Tetragonal Sr2ZrPt3Sb4 from first principles

Sr2ZrPt3Sb4 was derived from Sr2ZrPd3Sb4 (P-4m2) by replacing Pd by Pt.

How was it computed?
The geometry is from PBEsol (420 eV cutoff) under symmetry constraints. Values from the hybrid HSE06, the machine-learned potential MACE-MPA-0 and r2SCAN follow a separate relaxation.

Computing times, on virtual CPUs of a shared AMD EPYC server
Method | k-points | One run
PBEsol | 7×7×3 | 39 s on 1 CPU
r2SCAN | 7×7×3 | 42 s on 1 CPU
HSE06 | 7×7×3 | 54 s on 8 CPUs
HISS | 7×7×3 | 56 s on 8 CPUs
MACE-MPA-0 | n/a | under 1 s on 1 CPU
One run is the wall time to compute the 10-atom cell from scratch, at fixed geometry with those k-points, plus any analysis of its bands, orbitals and charges, which differs between methods.

HSE06 tends to make a metal's bands too wide and its moments too large, so a GGA is often nearer to measurement. The density of states is a broadened average over interpolated bands, and can be 20% or more from the value at the Fermi level itself.

Where are the atoms?
data_Sr2ZrPt3Sb4
_symmetry_space_group_name_H-M 'P-4m2'
_symmetry_Int_Tables_number 115
_cell_length_a 4.568
_cell_length_b 4.568
_cell_length_c 11.411
_cell_angle_alpha 90
_cell_angle_beta 90
_cell_angle_gamma 90
loop_
_atom_site_label
_atom_site_fract_x
_atom_site_fract_y
_atom_site_fract_z
Sr1 0 0.5 0.2614
Zr1 0 0 0
Pt1 0.5 0.5 0
Pt2 0.5 0 0.3755
Sb1 0.5 0.5 0.5
Sb2 0 0 0.5
Sb3 0.5 0 0.1433

What does the calculation predict?
Formation energy (eV/atom): PBEsol gives −0.791, HSE06 gives −0.927, MACE-MPA-0 gives −0.786, r2SCAN gives −0.879
Volume per atom (Å³): PBEsol gives 23.81, HSE06 gives 24.18, MACE-MPA-0 gives 24.60, r2SCAN gives 24.38
Density of states at E_F (states/eV per atom): PBEsol gives 0.45, HSE06 gives 0.36, r2SCAN gives 0.42
Highest phonon at Γ (cm⁻¹): PBEsol gives 220, MACE-MPA-0 gives 179, r2SCAN gives 218

It has no band gap in PBEsol, and the states at the Fermi level are mainly Zr d and Sb p. It has none in HSE06 or HISS either.

What is known of its stability?
At 0 K, PBEsol finds a vibration that is very soft or unstable.